Relaxed structures: Ta3NbCo8

In Ta3NbCo8, the spins of the Co atoms were started parallel, alternating in sign from one plane of Co to the next, or absent. Indices refer to the conventional cell of the ordered crystal (R3m). On the cubic axes of the simpler crystal in which Nb and Ta aren't told apart, (11-20) is of the type {110}. The atoms, the lattice and the sizes of the moments relaxed in each state.

Ta3NbCo8 (started in R3m), spins alternating (11-20) planes, relaxed in PBEsol (VASP):
{"group": "Cm", "cell": {"a": 8.128, "b": 4.692, "c": 8.126, "beta": 109.47}, "sites": [["Co", "2a", 0.1876, 0, 0.5624], ["Co", "2a", 0.1877, 0.5, 0.0628], ["Co", "2a", 0.4371, 0.5, 0.3135], ["Co", "2a", 0.4375, 0, 0.8116], ["Co", "4b", 0.1869, 0.2506, 0.8114], ["Co", "4b", 0.1881, 0.251, 0.3133], ["Nb", "2a", 0.0008, 0, 0.0025], ["Ta", "2a", 0.374, 0, 0.1219], ["Ta", "2a", 0.3761, 0.5, 0.6283], ["Ta", "2a", 0.4992, 0, 0.4976]]}

Ta3NbCo8 (R3m), no spin, relaxed in PBEsol (VASP):
{"group": "R3m", "cell": {"a": 4.693, "c": 22.984}, "sites": [["Co", "3a", 0, 0, 0.3124], ["Co", "3a", 0, 0, 0.8125], ["Co", "9b", 0.0008, 0.5004, 0.0629], ["Co", "9b", 0.1674, 0.3347, 0.8955], ["Nb", "3a", 0, 0, 0.9992], ["Ta", "3a", 0, 0, 0.1239], ["Ta", "3a", 0, 0, 0.5008], ["Ta", "3a", 0, 0, 0.626]]}
